Computed properties of NbPt2SSe5 (P3m1)

NbPt2SSe5 was built from VPt2SSe5 (P3m1; itself made from PtSe2 by substitution) by replacing V by Nb.

How was it computed?
The geometry is from rev-vdW-DF2 (VASP, 500 eV cutoff) under symmetry constraints. Single-point runs followed with the hybrid HSE06+D3(BJ) (VASP). Values from r2SCAN+D3(BJ) (GPAW) follow a separate relaxation.

Computing times, on virtual CPUs of a shared AMD EPYC server
Method | k-points | One run
rev-vdW-DF2 (VASP) | 10×10×2 | not given
mBEEF (VASP) | 10×10×2 | not given
r2SCAN+D3(BJ) (GPAW) | 10×10×2 | 4.9 min on 8 CPUs
HSE06+D3(BJ) (VASP) | 10×10×2 | not given
PBEsol+DMFT (w2dynamics) | 12×12×2 | not given
One run is the wall time to compute the 9-atom cell from scratch, at fixed geometry with those k-points, plus any analysis of its bands, orbitals and charges, which differs between methods. HSE06+D3(BJ) (VASP) takes its exact exchange from every second k-point along each axis. DMFT's k-points and times are for primitive cells, which can have fewer atoms, and one run covers its bands and all the iterations of its loop.

The formation energy's elemental references include the S8 molecule. HSE06+D3(BJ) tends to make a metal's bands too wide and its moments too large, so a GGA is often nearer to measurement. The density of states is a broadened average over interpolated bands, and can be 20% or more from the value at the Fermi level itself.

Where are the atoms?
The crystal is trigonal (P3m1). Its primitive cell in fractional coordinates:
a, b, c = 3.656, 3.656, 16.502 Å; α, β, γ = 90°, 90°, 120°
S 0 0 0.5749
Nb 0.3333 0.6667 0.6596
Se 0 0 0.2459
Se 0.6667 0.3333 0.0902
Se 0.6667 0.3333 0.4109
Se 0 0 0.9251
Se 0.6667 0.3333 0.7574
Pt 0.3333 0.6667 0.008
Pt 0.3333 0.6667 0.328

What does the calculation predict?
Property | Method and value
Formation energy (eV/atom) | rev-vdW-DF2 gives −0.543, r2SCAN+D3(BJ) gives −0.631
Volume per atom (Å³) | rev-vdW-DF2 gives 21.22, r2SCAN+D3(BJ) gives 21.49
Density of states at E_F (states/eV per atom) | rev-vdW-DF2 gives 0.40, HSE06+D3(BJ) gives 0.24, r2SCAN+D3(BJ) gives 0.32

It has no band gap in rev-vdW-DF2, and the states at the Fermi level are mainly Nb d and Se p. It has none in HSE06+D3(BJ) either. Dynamical mean-field theory (PBEsol+DMFT in w2dynamics; U = 3 eV and J = 0.48 eV on Nb d; a static U of 3 eV on S p and 3 eV on Se p) describes the paramagnet at 600 K. Such results depend on U and J, and some true Mott insulators stay metals. The paramagnet is a Fermi liquid. It has a mass enhancement of 1.2 and no large unscreened d moment.